LiTlBr2Cl2 (P21/m)

This crystal was modelled from LiTlCl4 (C2/m) by making a 2 + 2 superlattice of Cl and Br (100) planes ({0001} on the underlying hexagonal axes).

The geometry is from rev-vdW-DF2 (VASP, 520 eV cutoff) under symmetry constraints. Values from the hybrid HSE06+D3(BJ) (VASP) and the machine-learned potential PET-OMat-S+D3(BJ) follow a separate relaxation.

Computing times, on virtual CPUs of a shared Intel Xeon server
Method | k-points | One run
rev-vdW-DF2 (VASP) | 6×4×2 | 2.7 min on 2 CPUs
HSEsol (VASP) | 4×2×1 | 3.9 min on 2 CPUs
HSE06+D3(BJ) (VASP) | 5×3×2 | 5.1 min on 16 CPUs
PET-OMat-S+D3(BJ) | n/a | under 1 s on 1 CPU
One run is the wall time to compute the 12-atom cell from scratch, at fixed geometry with those k-points, plus any analysis of its bands, orbitals and charges, which differs between methods. Semilocal runs correct the energies, forces and stresses of HSE06+D3(BJ) (VASP) for a coarse k-mesh, and a single run's time leaves them out.

Spin-orbit coupling is left out of the properties listed below, though the crystal holds Tl. The formation energy's elemental references include the Br2 molecule. HSE06+D3(BJ) (VASP): In tests on layered crystals, this functional made a layer's own lattice about 1% too small, and put the layers about 3% too close. The HSE06+D3(BJ) k-mesh is coarse, which can put its gap about 0.05 eV off.

data_LiTlBr2Cl2
_symmetry_space_group_name_H-M 'P21/m'
_symmetry_Int_Tables_number 11
_cell_length_a 6.574
_cell_length_b 3.97
_cell_length_c 12.057
_cell_angle_alpha 90
_cell_angle_beta 91.79
_cell_angle_gamma 90
loop_
_atom_site_label
_atom_site_fract_x
_atom_site_fract_y
_atom_site_fract_z
Li1 0.2457 0.25 0.28
Br1 0.9275 0.25 0.1231
Cl1 0.5835 0.25 0.3841
Br2 0.4059 0.75 0.1362
Cl2 0.0732 0.75 0.3762
Tl1 0.2533 0.25 0.7433

Method | Band gap (eV) | Formation energy (eV/atom) | Volume per atom (Å³) | Bulk modulus (GPa)
rev-vdW-DF2 | 1.20 | −1.136 | 26.21 | 18
HSE06+D3(BJ) | 2.51 | −1.178 | 25.05 | n/a
PET-OMat-S+D3(BJ) | n/a | −1.227 | 26.07 | 18

In rev-vdW-DF2 the gap is direct in this ordered cell; the valence edge is mainly Br p; the conduction edge is mainly Tl s, Br p and Cl p.

At 0 K, rev-vdW-DF2 finds no imaginary vibration at the zone centre.